Relaxed structures from a DFT study of P on O's site in LiNbO3 (R3c)

They can include metastable forms and reference structures, such as a clean host or a free molecule. Learned potentials proposed many of the starting structures, and made any amorphous part.

A periodic cell (Li16Nb16O47P, charge +5), relaxed in r2SCAN:
80
Lattice="-5.1376 -8.8986 0 -10.2753 0 0 -5.1376 -2.9662 -9.2559" pbc="T T T"
Li -12.781 -7.405 -9.163
Li -10.222 -3.025 -9.236
Nb -17.77 -10.324 -8.671
Nb -15.412 -6.167 -8.718
Nb -12.909 -10.342 -8.543
Nb -10.264 -5.902 -8.539
Li -10.331 -8.766 -8.104
O -17.273 -8.797 -7.697
O -14.56 -4.532 -7.731
O -14.542 -10.57 -7.643
O -12.189 -8.868 -7.607
O -14.43 -7.324 -7.629
O -9.23 -7.248 -7.632
O -11.923 -6.188 -7.629
O -6.746 -5.979 -7.594
O -9.668 -4.347 -7.639
O -6.736 -2.885 -7.581
O -11.936 -2.806 -7.577
O -9.502 -10.305 -7.3
Li -12.678 -4.544 -7.001
Li -15.389 -8.925 -6.851
Li -7.902 -4.416 -6.909
Nb -5.239 -3.46 -6.602
Nb -7.57 -7.245 -6.337
Nb -12.821 -7.409 -6.187
Nb -10.321 -2.944 -6.208
P -9.409 -10.058 -5.744
O -8.384 -8.972 -5.373
O -13.529 -5.786 -5.37
O -3.761 -2.645 -5.372
O -16.035 -10.286 -5.314
O -13.806 -8.765 -5.304
O -16.282 -7.565 -5.33
O -11.166 -7.623 -5.253
O -8.396 -5.902 -5.311
O -6.116 -4.418 -5.303
O -11.376 -4.267 -5.315
O -8.624 -3.206 -5.339
Li -10.273 -5.907 -4.847
Li -15.375 -5.964 -4.562
Li -7.956 -1.54 -4.489
Li -12.524 -1.535 -4.342
Nb -15.396 -8.853 -3.907
Nb -7.73 -4.424 -3.886
Nb -10.391 -8.79 -3.754
Nb -12.829 -4.551 -3.841
O -7.042 -2.873 -3.068
O -12.04 -9.065 -2.973
O -6.761 -9.114 -2.973
O -14.734 -7.324 -3.001
O -9.508 -7.298 -2.997
O -6.775 -5.803 -2.985
O -9.439 -4.583 -2.988
O -4.283 -4.62 -3.039
O -12.237 -2.922 -3.044
O -9.284 -1.323 -2.979
O -4.207 -1.274 -2.982
O -11.906 -5.878 -2.947
Li -10.348 -2.876 -2.454
Li -5.141 -2.927 -2.364
Li -7.651 -7.476 -2.32
Li -12.943 -7.435 -2.273
Nb -10.174 -5.903 -1.682
Nb -5.198 -5.903 -1.651
Nb -2.603 -1.499 -1.563
Nb -7.745 -1.497 -1.537
O -8.367 -8.833 -0.68
O -11.228 -7.327 -0.712
O -6.157 -7.249 -0.658
O -11.071 -4.478 -0.693
O -8.714 -2.937 -0.721
O -3.599 -2.865 -0.71
O -11.186 -1.732 -0.722
O -6.065 -1.678 -0.692
Li -15.474 -8.91 -0.635
O -13.553 -8.871 -0.621
O -13.851 -6.184 -0.6
O -8.626 -6.079 -0.641
O -5.811 -4.444 -0.609
Li -2.706 -4.497 -0.074

A periodic cell (Li16Nb16O47P, charge +4, atomic moments summing to 0.7 μB), relaxed in r2SCAN:
80
Lattice="-5.1376 -8.8986 0 -10.2753 0 0 -5.1376 -2.9662 -9.2559" pbc="T T T"
Li -10.286 -2.98 -8.908
Nb -17.95 -10.421 -8.573
Nb -12.897 -10.396 -8.564
Nb -15.47 -6.051 -8.647
Nb -10.265 -5.907 -8.571
Li -10.277 -8.909 -8.016
O -14.542 -10.607 -7.65
O -9.372 -10.584 -7.681
O -17.32 -8.856 -7.718
O -12.187 -8.886 -7.696
O -9.281 -7.281 -7.703
O -11.945 -6.169 -7.72
O -11.844 -2.861 -7.652
O -6.692 -2.815 -7.662
O -14.466 -7.34 -7.629
O -6.804 -6.067 -7.608
O -14.637 -4.5 -7.622
O -9.62 -4.389 -7.647
Li -15.48 -8.983 -6.925
Li -12.707 -4.532 -6.948
Li -7.738 -4.371 -6.924
Nb -5.004 -3.182 -6.453
Nb -12.968 -7.448 -6.315
Nb -7.685 -7.323 -6.319
Nb -10.297 -2.977 -6.171
O -11.082 -7.739 -5.476
O -8.798 -8.82 -5.424
O -16.365 -7.644 -5.356
O -13.476 -5.917 -5.359
O -8.404 -5.893 -5.353
O -6.148 -4.235 -5.357
O -16.137 -10.333 -5.329
O -13.831 -8.805 -5.349
O -11.286 -4.366 -5.338
O -13.776 -3.117 -5.317
O -8.614 -3.135 -5.315
P -10.312 -9.065 -5.141
Li -10.28 -6.036 -4.625
Li -15.417 -5.942 -4.632
Li -2.64 -1.475 -4.567
Li -7.824 -1.466 -4.472
Nb -15.476 -8.911 -3.925
Nb -12.835 -4.464 -3.921
Nb -7.687 -4.42 -3.938
O -14.764 -7.377 -3.072
O -6.72 -5.815 -3.082
O -4.248 -4.673 -3.075
O -12.102 -9.087 -2.973
O -6.831 -9.106 -3.007
O -9.548 -7.317 -2.985
O -11.868 -5.817 -3.019
O -9.391 -4.646 -3.016
O -12.137 -2.93 -2.992
O -7.045 -2.908 -3.021
O -4.106 -1.514 -2.962
O -9.31 -1.387 -3.012
Li -10.27 -2.992 -2.476
Nb -10.308 -8.958 -2.374
Li -12.928 -7.374 -2.373
Li -7.648 -7.411 -2.374
Li -5.168 -3.085 -2.369
Nb -10.237 -5.878 -1.65
Nb -5.165 -5.949 -1.685
Nb -2.508 -1.587 -1.579
Nb -7.847 -1.518 -1.581
O -8.604 -8.895 -0.862
O -11.18 -7.475 -0.876
O -5.976 -1.509 -0.863
O -13.582 -8.912 -0.65
O -6.201 -7.274 -0.746
O -13.794 -6.199 -0.722
O -8.653 -6.092 -0.664
O -11.052 -4.407 -0.678
O -5.778 -4.402 -0.74
O -8.722 -2.947 -0.688
O -3.517 -2.881 -0.669
O -11.126 -1.639 -0.639
Li -5.189 -8.828 -0.114
Li -2.669 -4.55 -0.055
Li -7.638 -4.475 -0.036

A periodic cell (Li16Nb16O47P, charge +3), relaxed in r2SCAN:
80
Lattice="-5.1376 -8.8986 0 -10.2753 0 0 -5.1376 -2.9662 -9.2559" pbc="T T T"
Nb -12.909 -10.621 -8.64
Nb -17.863 -10.302 -8.608
Nb -15.41 -6.048 -8.606
Nb -10.275 -5.869 -8.561
Li -10.109 -8.697 -8.356
O -14.589 -4.408 -7.844
O -14.335 -7.335 -7.703
O -9.212 -7.21 -7.681
O -11.931 -6.231 -7.657
O -9.658 -4.335 -7.652
O -6.726 -2.993 -7.715
O -14.5 -10.534 -7.624
O -17.286 -8.803 -7.649
O -6.724 -6.04 -7.615
O -11.902 -2.797 -7.624
O -9.488 -10.294 -7.388
O -11.799 -9.233 -7.217
Li -12.722 -4.488 -7.032
Li -15.366 -8.873 -6.904
Li -7.817 -4.502 -6.913
Nb -5.085 -3.413 -6.367
P -10.67 -9.926 -6.299
Nb -7.713 -7.367 -6.203
Nb -10.314 -2.926 -6.199
Nb -12.861 -7.336 -6.145
O -8.43 -5.827 -5.353
O -16.123 -10.29 -5.324
O -13.837 -8.757 -5.343
O -16.279 -7.559 -5.344
O -13.62 -5.815 -5.342
O -6.172 -4.451 -5.282
O -11.34 -4.293 -5.349
O -13.837 -3.111 -5.316
O -8.633 -3.132 -5.314
O -8.571 -8.684 -5.197
O -11.26 -7.415 -5.175
Li -2.614 -1.502 -4.663
Li -5.166 -5.986 -4.568
Li -10.282 -5.827 -4.639
Li -7.932 -1.465 -4.476
Nb -15.468 -8.857 -3.933
Nb -10.234 -8.794 -3.916
Nb -12.866 -4.458 -3.897
Nb -7.748 -4.416 -3.906
O -11.94 -9.138 -3.107
O -12.17 -2.881 -3.061
O -7.037 -2.897 -3.051
O -4.182 -1.344 -3.084
O -6.817 -9.039 -2.975
O -14.732 -7.325 -3.03
O -9.571 -7.281 -2.966
O -11.907 -5.773 -2.964
O -6.786 -5.811 -2.987
O -9.43 -4.605 -2.995
O -4.284 -4.603 -3.004
O -9.298 -1.308 -3.04
Li -12.841 -7.435 -2.41
Li -5.159 -2.907 -2.362
Li -7.701 -7.42 -2.341
Li -10.265 -2.895 -2.347
Nb -5.197 -5.927 -1.701
Nb -2.566 -1.557 -1.678
Nb -10.2 -5.889 -1.597
Nb -7.743 -1.437 -1.607
O -8.725 -2.849 -0.805
O -11.212 -1.706 -0.751
O -8.454 -8.873 -0.712
O -13.541 -8.807 -0.689
O -11.289 -7.268 -0.681
O -11.008 -4.401 -0.693
O -3.609 -2.839 -0.749
O -6.071 -1.673 -0.704
O -6.162 -7.256 -0.65
O -13.878 -6.116 -0.577
O -8.608 -6.078 -0.595
O -5.815 -4.474 -0.607
Li -10.297 -0.07 -0.182
Li -7.708 -4.345 -0.053
Li -2.628 -4.415 -0.006
Li -5.201 -0.035 0.001

A periodic cell (Li16Nb16O47P, charge +3), relaxed in r2SCAN:
80
Lattice="-5.1376 -8.8986 0 -10.2753 0 0 -5.1376 -2.9662 -9.2559" pbc="T T T"
Li -15.401 -11.841 -9.249
Nb -15.495 -6.05 -8.659
Nb -17.994 -10.382 -8.517
Nb -12.819 -10.355 -8.52
Nb -10.285 -5.892 -8.528
O -14.495 -10.564 -7.664
O -14.443 -7.352 -7.714
O -9.268 -7.269 -7.69
O -11.974 -6.13 -7.703
O -6.8 -6.124 -7.665
O -14.583 -4.544 -7.735
O -9.581 -4.378 -7.666
O -11.819 -2.831 -7.698
O -9.374 -10.559 -7.556
O -12.119 -8.88 -7.582
O -17.31 -8.837 -7.621
O -6.628 -2.815 -7.626
Li -10.245 -8.831 -7.064
Li -7.693 -4.427 -7.023
Li -15.433 -8.951 -6.93
Li -12.696 -4.468 -6.942
Nb -4.981 -3.275 -6.446
Nb -7.749 -7.501 -6.254
Nb -12.996 -7.383 -6.322
Nb -10.27 -2.937 -6.247
O -6.144 -4.456 -5.486
O -16.104 -10.312 -5.362
O -8.853 -8.761 -5.361
O -13.909 -8.747 -5.363
O -11.205 -7.48 -5.416
O -11.252 -4.314 -5.387
O -13.612 -3.223 -5.439
O -8.575 -3.123 -5.366
O -16.384 -7.596 -5.309
O -13.545 -5.895 -5.341
O -8.445 -5.884 -5.345
Li -7.743 -10.378 -4.67
Li -10.312 -5.758 -4.686
Li -13.192 -10.34 -4.61
Li -5.133 -5.955 -4.569
P -5.535 -2.019 -4.249
Nb -7.743 -4.578 -4.087
Nb -10.508 -8.478 -3.978
Nb -15.476 -8.881 -3.911
Nb -12.806 -4.434 -3.922
O -6.705 -2.716 -3.351
O -4.372 -1.506 -3.229
O -6.905 -9.118 -3.074
O -11.751 -5.825 -3.104
O -9.261 -1.343 -3.07
O -12.031 -8.902 -2.966
O -14.781 -7.365 -3.019
O -6.685 -5.734 -3.045
O -9.298 -4.572 -3.033
O -4.201 -4.64 -3.025
O -12.166 -2.901 -3.029
O -9.424 -7.323 -2.905
Li -10.232 -2.967 -2.398
Li -7.626 -7.43 -2.251
Li -12.899 -7.262 -2.269
Li -5.045 -3.109 -2.033
Nb -10.209 -5.962 -1.597
Nb -5.141 -5.923 -1.595
Nb -2.552 -1.468 -1.6
Nb -7.742 -1.395 -1.57
O -10.991 -4.362 -0.783
O -8.688 -2.847 -0.84
O -3.593 -2.821 -0.754
O -8.387 -8.849 -0.724
O -6.162 -7.286 -0.744
O -11.268 -7.235 -0.695
O -13.748 -6.135 -0.7
O -5.811 -4.375 -0.734
O -6.055 -1.661 -0.747
O -11.192 -1.628 -0.694
O -13.578 -8.835 -0.649
O -8.583 -6.056 -0.634
Li -5.199 -8.863 -0.097
Li -7.674 -4.384 -0.078
Li -2.64 -4.448 -0.054

A periodic cell (Li16Nb16O47P, charge +2, atomic moments summing to 0.6 μB), relaxed in r2SCAN:
80
Lattice="-5.1376 -8.8986 0 -10.2753 0 0 -5.1376 -2.9662 -9.2559" pbc="T T T"
Li -7.738 -7.426 -9.23
Li -10.355 -3.015 -9.248
Nb -12.898 -10.647 -8.661
Nb -17.919 -10.398 -8.552
Nb -15.424 -6.084 -8.586
Nb -10.246 -5.917 -8.548
Li -10.143 -8.949 -8.091
O -14.578 -4.483 -7.807
O -6.714 -3.024 -7.789
O -9.343 -10.668 -7.742
O -14.351 -7.365 -7.677
O -9.228 -7.302 -7.705
O -11.926 -6.274 -7.654
O -11.796 -2.877 -7.682
O -14.479 -10.558 -7.618
O -17.294 -8.864 -7.623
O -6.761 -6.12 -7.634
O -9.604 -4.408 -7.635
O -11.838 -9.248 -7.154
Li -12.675 -4.524 -7.033
Li -15.382 -8.908 -6.9
Li -7.73 -4.518 -6.888
Nb -4.972 -3.296 -6.416
Nb -7.756 -7.448 -6.21
Nb -10.295 -2.945 -6.204
Nb -12.862 -7.336 -6.129
P -11.273 -10.074 -5.877
O -8.382 -5.858 -5.358
O -11.309 -4.327 -5.354
O -16.114 -10.325 -5.317
O -13.862 -8.751 -5.31
O -8.725 -8.748 -5.272
O -16.333 -7.6 -5.325
O -13.616 -5.813 -5.333
O -6.12 -4.339 -5.347
O -8.618 -3.156 -5.334
O -13.742 -3.099 -5.328
O -11.258 -7.41 -5.168
Li -7.771 -10.359 -4.653
Li -5.202 -5.949 -4.588
Li -10.24 -5.849 -4.599
Li -8.025 -1.515 -4.391
Nb -15.464 -8.859 -3.908
Nb -12.835 -4.46 -3.899
Nb -7.716 -4.434 -3.924
Nb -10.294 -8.806 -3.837
O -7.041 -2.86 -3.083
O -4.209 -1.36 -3.068
O -11.962 -9.065 -2.985
O -6.85 -9.049 -2.991
O -14.738 -7.34 -3.014
O -9.534 -7.257 -2.997
O -11.875 -5.77 -2.976
O -6.719 -5.798 -3.031
O -9.378 -4.612 -3.013
O -4.251 -4.596 -3.014
O -12.147 -2.884 -3.041
O -9.332 -1.331 -3.008
Li -7.674 -7.386 -2.365
Li -12.847 -7.424 -2.278
Li -10.246 -2.962 -2.319
Li -5.152 -2.932 -2.321
Nb -5.133 -5.902 -1.656
Nb -2.537 -1.568 -1.665
Nb -10.202 -5.945 -1.577
Nb -7.727 -1.492 -1.59
O -8.724 -2.884 -0.778
O -8.464 -8.876 -0.738
O -13.502 -8.831 -0.746
O -11.253 -7.289 -0.729
O -10.985 -4.394 -0.722
O -5.828 -4.436 -0.665
O -3.589 -2.854 -0.743
O -11.203 -1.688 -0.719
O -6.06 -1.709 -0.681
O -6.14 -7.218 -0.627
O -13.804 -6.107 -0.634
O -8.582 -6.083 -0.597
Li -15.375 -8.913 -0.092
Li -7.702 -4.372 -0.046

A periodic cell (Li16Nb16O47P, atomic moments summing to 0.9 μB), relaxed in r2SCAN:
80
Lattice="-5.1376 -8.8986 0 -10.2753 0 0 -5.1376 -2.9662 -9.2559" pbc="T T T"
Li -10.309 -2.99 -9.239
Nb -12.868 -10.518 -8.599
Nb -17.917 -10.367 -8.562
Nb -15.406 -6.035 -8.62
Nb -10.238 -5.93 -8.573
O -14.599 -4.464 -7.789
O -6.661 -2.99 -7.788
O -9.307 -10.634 -7.737
O -14.362 -7.355 -7.703
O -9.209 -7.277 -7.704
O -11.934 -6.268 -7.693
O -6.77 -6.091 -7.666
O -9.616 -4.411 -7.655
O -11.816 -2.871 -7.696
O -14.511 -10.559 -7.632
O -17.265 -8.837 -7.64
O -11.899 -9.245 -7.129
Li -9.933 -8.917 -7.142
Li -12.727 -4.508 -7.005
Li -15.369 -8.903 -6.914
Li -7.729 -4.459 -6.925
Nb -5.042 -3.222 -6.385
Nb -7.683 -7.375 -6.224
Nb -12.861 -7.348 -6.175
Nb -10.314 -2.941 -6.225
P -11.411 -10.15 -5.752
O -8.684 -8.71 -5.356
O -13.591 -5.826 -5.354
O -8.388 -5.841 -5.361
O -11.315 -4.331 -5.38
O -16.116 -10.309 -5.326
O -13.9 -8.72 -5.313
O -16.298 -7.55 -5.316
O -6.128 -4.38 -5.338
O -8.664 -3.193 -5.335
O -13.736 -3.101 -5.323
O -11.228 -7.399 -5.243
Li -7.778 -10.348 -4.649
Li -10.248 -5.853 -4.596
Li -5.15 -5.919 -4.552
Li -8.094 -1.576 -4.413
Nb -10.34 -8.857 -3.939
Nb -15.45 -8.84 -3.901
Nb -12.852 -4.423 -3.914
Nb -7.691 -4.443 -3.916
O -9.557 -7.264 -3.063
O -7.038 -2.854 -3.082
O -4.171 -1.328 -3.065
O -6.851 -9.037 -3.017
O -14.736 -7.33 -3.003
O -11.871 -5.764 -3.009
O -6.72 -5.8 -3.01
O -9.372 -4.592 -3.031
O -4.26 -4.612 -3.03
O -12.147 -2.888 -3.044
O -9.331 -1.323 -3.009
O -11.955 -9.017 -2.941
Li -12.839 -7.378 -2.279
Li -7.709 -7.391 -2.339
Li -10.268 -2.96 -2.308
Li -5.146 -2.942 -2.347
Nb -10.207 -5.973 -1.643
Nb -5.124 -5.915 -1.585
Nb -2.575 -1.497 -1.646
Nb -7.707 -1.446 -1.594
O -8.701 -2.857 -0.783
O -3.599 -2.864 -0.763
O -8.427 -8.881 -0.706
O -13.532 -8.819 -0.738
O -11.242 -7.296 -0.739
O -6.117 -7.255 -0.677
O -13.723 -6.084 -0.7
O -8.572 -6.103 -0.67
O -10.943 -4.389 -0.742
O -5.848 -4.392 -0.72
O -11.191 -1.681 -0.744
O -6.051 -1.67 -0.686
Li -7.716 -4.383 -0.09
Li -12.829 -4.438 -0.008
Li -10.255 -0.018 -0.03

A periodic cell (Li16Nb16O47P, charge +1), relaxed in r2SCAN:
80
Lattice="-5.1376 -8.8986 0 -10.2753 0 0 -5.1376 -2.9662 -9.2559" pbc="T T T"
Li -7.712 -7.423 -9.231
Nb -12.898 -10.621 -8.649
Nb -17.91 -10.394 -8.553
Nb -15.411 -6.051 -8.58
Nb -10.247 -5.921 -8.541
Li -10.152 -8.957 -8.032
O -9.325 -10.67 -7.775
O -14.627 -4.451 -7.771
O -6.725 -3.016 -7.803
O -14.351 -7.357 -7.684
O -9.234 -7.306 -7.691
O -11.934 -6.251 -7.662
O -6.768 -6.108 -7.658
O -11.804 -2.889 -7.685
O -14.492 -10.563 -7.621
O -17.276 -8.854 -7.629
O -9.598 -4.411 -7.637
O -11.873 -9.219 -7.181
Li -12.724 -4.513 -7.019
Li -15.378 -8.9 -6.905
Li -7.721 -4.512 -6.888
Nb -5.012 -3.204 -6.366
Nb -7.733 -7.44 -6.212
Nb -10.302 -2.951 -6.204
Nb -12.855 -7.356 -6.146
P -11.339 -10.081 -5.841
O -8.38 -5.853 -5.365
O -11.31 -4.337 -5.353
O -16.119 -10.326 -5.316
O -13.881 -8.739 -5.314
O -16.303 -7.586 -5.327
O -13.598 -5.827 -5.331
O -6.124 -4.36 -5.331
O -8.65 -3.183 -5.319
O -13.736 -3.108 -5.314
O -8.633 -8.717 -5.224
O -11.247 -7.413 -5.191
Li -7.765 -10.371 -4.643
Li -10.232 -5.862 -4.592
Li -5.185 -5.945 -4.6
Li -8.01 -1.529 -4.414
Nb -15.459 -8.856 -3.91
Nb -10.309 -8.855 -3.902
Nb -12.843 -4.464 -3.911
Nb -7.698 -4.446 -3.93
O -7.035 -2.876 -3.074
O -4.207 -1.38 -3.081
O -11.956 -9.055 -2.955
O -6.845 -9.052 -2.993
O -14.729 -7.346 -3.006
O -9.568 -7.272 -3.025
O -11.878 -5.771 -2.977
O -6.722 -5.818 -3.019
O -9.37 -4.615 -3.014
O -4.256 -4.604 -3.011
O -12.148 -2.893 -3.039
O -9.326 -1.335 -3.016
Li -7.704 -7.402 -2.386
Li -12.835 -7.424 -2.274
Li -10.242 -2.968 -2.313
Li -5.159 -2.941 -2.322
Nb -2.545 -1.564 -1.668
Nb -10.199 -5.953 -1.601
Nb -5.133 -5.912 -1.645
Nb -7.715 -1.474 -1.601
O -8.723 -2.864 -0.77
O -8.46 -8.872 -0.741
O -13.507 -8.83 -0.747
O -11.252 -7.291 -0.732
O -10.963 -4.398 -0.724
O -5.831 -4.442 -0.657
O -3.588 -2.858 -0.74
O -11.205 -1.684 -0.731
O -6.054 -1.711 -0.682
O -6.13 -7.233 -0.629
O -13.794 -6.098 -0.636
O -8.575 -6.086 -0.613
Li -7.713 -4.367 -0.056
Li -10.23 -0.022 -0.063
Li -5.212 -0.049 0

A periodic cell (Li16Nb16O47P, charge +3), relaxed in r2SCAN:
80
Lattice="-5.1376 -8.8986 0 -10.2753 0 0 -5.1376 -2.9662 -9.2559" pbc="T T T"
Li -10.289 -2.986 -8.964
Nb -17.947 -10.416 -8.589
Nb -12.907 -10.403 -8.586
Nb -15.456 -5.998 -8.589
Nb -10.264 -5.909 -8.58
Li -10.293 -8.901 -7.841
O -14.557 -10.607 -7.676
O -9.366 -10.569 -7.713
O -17.304 -8.852 -7.728
O -12.217 -8.875 -7.733
O -9.283 -7.277 -7.704
O -11.935 -6.159 -7.706
O -9.615 -4.384 -7.671
O -11.849 -2.869 -7.671
O -6.714 -2.805 -7.664
O -14.452 -7.317 -7.625
O -6.806 -6.09 -7.604
O -14.687 -4.431 -7.619
Li -12.756 -4.525 -6.953
Li -15.46 -8.957 -6.93
Li -7.73 -4.4 -6.927
Nb -5.029 -3.078 -6.386
Nb -12.933 -7.463 -6.297
Nb -7.71 -7.378 -6.288
Nb -10.303 -2.981 -6.187
O -11.109 -7.828 -5.494
O -13.853 -8.816 -5.367
O -8.782 -8.834 -5.421
O -16.361 -7.641 -5.359
O -13.474 -5.918 -5.363
O -8.393 -5.885 -5.367
O -11.28 -4.377 -5.353
O -16.141 -10.341 -5.34
O -6.144 -4.193 -5.342
O -13.754 -3.119 -5.325
O -8.622 -3.133 -5.328
P -10.311 -9.16 -5.044
Li -10.271 -6.097 -4.621
Li -5.141 -5.933 -4.638
Li -2.614 -1.482 -4.552
Li -7.834 -1.477 -4.479
Nb -15.467 -8.918 -3.924
Nb -12.824 -4.471 -3.923
Nb -7.715 -4.427 -3.934
O -14.766 -7.38 -3.069
O -6.715 -5.803 -3.085
O -4.239 -4.676 -3.079
O -12.138 -9.086 -2.984
O -6.835 -9.11 -3.027
O -9.532 -7.283 -2.997
O -11.864 -5.831 -3.029
O -9.401 -4.629 -3.016
O -12.118 -2.946 -2.995
O -7.058 -2.906 -3.033
O -4.082 -1.564 -2.966
O -9.325 -1.396 -3.013
Nb -10.296 -8.953 -2.48
Li -12.925 -7.384 -2.371
Li -7.65 -7.405 -2.385
Li -5.167 -3.09 -2.373
Li -10.267 -2.987 -2.394
Nb -5.158 -5.948 -1.671
Nb -10.255 -5.871 -1.634
Nb -2.517 -1.588 -1.587
Nb -7.83 -1.513 -1.585
O -8.582 -8.885 -0.884
O -11.203 -7.456 -0.89
O -5.972 -1.529 -0.884
O -6.192 -7.284 -0.759
O -5.789 -4.393 -0.752
O -13.585 -8.905 -0.655
O -13.773 -6.177 -0.742
O -8.65 -6.089 -0.68
O -11.021 -4.385 -0.677
O -8.717 -2.927 -0.683
O -3.503 -2.888 -0.658
O -11.13 -1.639 -0.652
Li -5.175 -8.839 -0.071
Li -7.661 -4.479 -0.013
Li -2.633 -4.532 -0.017

A periodic cell (Li16Nb16O47P, atomic moments summing to 0.9 μB), relaxed in r2SCAN:
80
Lattice="-5.1376 -8.8986 0 -10.2753 0 0 -5.1376 -2.9662 -9.2559" pbc="T T T"
Li -7.709 -7.404 -9.253
Li -10.327 -3.027 -9.241
Nb -12.873 -10.603 -8.657
Nb -17.911 -10.389 -8.554
Nb -15.41 -6.048 -8.586
Nb -10.233 -5.957 -8.581
Li -10.188 -8.964 -8.078
O -9.329 -10.661 -7.779
O -14.623 -4.454 -7.768
O -6.707 -3.021 -7.798
O -14.355 -7.361 -7.693
O -9.239 -7.332 -7.68
O -11.95 -6.228 -7.651
O -6.771 -6.114 -7.668
O -11.826 -2.891 -7.684
O -14.506 -10.558 -7.604
O -17.267 -8.858 -7.625
O -9.631 -4.428 -7.616
O -11.866 -9.2 -7.155
Li -12.724 -4.513 -7.004
Li -15.371 -8.9 -6.904
Li -7.733 -4.513 -6.911
Nb -5.03 -3.203 -6.369
Nb -7.739 -7.446 -6.213
Nb -12.825 -7.345 -6.173
Nb -10.273 -2.944 -6.249
P -11.33 -10.071 -5.827
O -8.381 -5.859 -5.366
O -16.131 -10.33 -5.315
O -13.883 -8.715 -5.302
O -16.305 -7.578 -5.335
O -13.603 -5.834 -5.331
O -6.125 -4.371 -5.33
O -11.31 -4.302 -5.321
O -8.636 -3.191 -5.325
O -13.75 -3.106 -5.317
O -8.624 -8.725 -5.215
O -11.233 -7.403 -5.188
Li -5.178 -5.953 -4.607
Li -10.23 -5.849 -4.591
Li -2.621 -1.487 -4.631
Li -8.008 -1.538 -4.422
Nb -15.452 -8.886 -3.952
Nb -10.309 -8.852 -3.893
Nb -12.824 -4.477 -3.934
Nb -7.699 -4.446 -3.926
O -7.025 -2.879 -3.072
O -4.212 -1.378 -3.079
O -6.85 -9.053 -2.998
O -14.76 -7.377 -2.978
O -9.554 -7.266 -3.031
O -11.877 -5.792 -2.977
O -6.732 -5.815 -3.014
O -9.375 -4.611 -3.017
O -4.261 -4.598 -3.007
O -12.18 -2.915 -3.004
O -9.318 -1.352 -3.026
O -11.958 -9.046 -2.947
Li -7.693 -7.405 -2.367
Li -12.847 -7.43 -2.274
Li -10.261 -2.97 -2.314
Li -5.146 -2.944 -2.31
Nb -5.101 -5.911 -1.68
Nb -2.523 -1.522 -1.681
Nb -10.21 -5.961 -1.605
Nb -7.722 -1.473 -1.599
O -8.719 -2.872 -0.771
O -8.461 -8.869 -0.729
O -13.519 -8.834 -0.746
O -11.244 -7.305 -0.728
O -13.762 -6.099 -0.654
O -10.965 -4.4 -0.728
O -3.607 -2.825 -0.71
O -11.185 -1.685 -0.732
O -6.069 -1.702 -0.683
O -6.124 -7.195 -0.601
O -8.591 -6.082 -0.622
O -5.84 -4.445 -0.627
Li -15.377 -8.903 -0.055
Li -7.711 -4.372 -0.06

A periodic cell (Li16Nb16O47P, charge +2, atomic moments summing to 0.9 μB), relaxed in r2SCAN:
80
Lattice="-5.1376 -8.8986 0 -10.2753 0 0 -5.1376 -2.9662 -9.2559" pbc="T T T"
Li -10.287 -2.982 -8.968
Nb -17.925 -10.434 -8.634
Nb -12.91 -10.399 -8.585
Nb -15.442 -5.989 -8.587
Nb -10.27 -5.906 -8.58
Li -10.274 -8.917 -7.843
O -14.561 -10.603 -7.675
O -9.354 -10.58 -7.744
O -17.318 -8.866 -7.724
O -12.197 -8.881 -7.725
O -9.302 -7.281 -7.705
O -11.936 -6.152 -7.697
O -9.611 -4.384 -7.671
O -11.848 -2.882 -7.676
O -6.723 -2.807 -7.666
O -14.43 -7.346 -7.634
O -6.84 -6.099 -7.602
O -14.727 -4.474 -7.536
Li -15.471 -8.953 -6.947
Li -12.776 -4.524 -6.943
Li -7.718 -4.406 -6.932
Nb -5.016 -3.03 -6.387
Nb -12.944 -7.468 -6.299
Nb -7.697 -7.372 -6.321
Nb -10.315 -2.979 -6.189
O -11.116 -7.814 -5.483
O -13.85 -8.827 -5.358
O -8.792 -8.834 -5.428
O -16.355 -7.644 -5.361
O -13.477 -5.925 -5.354
O -8.403 -5.885 -5.356
O -11.278 -4.386 -5.353
O -16.153 -10.34 -5.341
O -6.174 -4.162 -5.308
O -13.734 -3.118 -5.321
O -8.643 -3.122 -5.327
P -10.316 -9.148 -5.035
Li -5.147 -5.914 -4.657
Li -10.259 -6.102 -4.619
Li -2.629 -1.465 -4.558
Li -7.829 -1.488 -4.473
Nb -7.688 -4.453 -3.99
Nb -15.468 -8.912 -3.927
Nb -12.825 -4.469 -3.927
O -14.762 -7.381 -3.067
O -6.704 -5.811 -3.072
O -4.24 -4.669 -3.079
O -12.136 -9.072 -2.983
O -6.834 -9.106 -3.024
O -9.513 -7.283 -3.008
O -11.866 -5.834 -3.03
O -9.403 -4.615 -3.011
O -12.117 -2.948 -2.993
O -7.081 -2.899 -3.014
O -4.085 -1.557 -2.962
O -9.334 -1.394 -3.012
Nb -10.297 -8.931 -2.477
Li -12.924 -7.382 -2.366
Li -7.65 -7.398 -2.379
Li -5.187 -3.08 -2.394
Li -10.27 -2.988 -2.387
Nb -5.164 -5.945 -1.673
Nb -10.233 -5.83 -1.662
Nb -2.522 -1.588 -1.587
Nb -7.816 -1.542 -1.608
O -8.577 -8.883 -0.876
O -11.2 -7.461 -0.888
O -5.966 -1.536 -0.877
O -6.18 -7.288 -0.751
O -13.77 -6.169 -0.752
O -13.582 -8.913 -0.669
O -8.633 -6.098 -0.685
O -11.024 -4.404 -0.664
O -5.795 -4.392 -0.75
O -8.701 -2.92 -0.656
O -3.501 -2.89 -0.653
O -11.134 -1.643 -0.657
Li -5.163 -8.842 -0.071
Li -7.667 -4.487 -0.007
Li -2.619 -4.533 -0.007
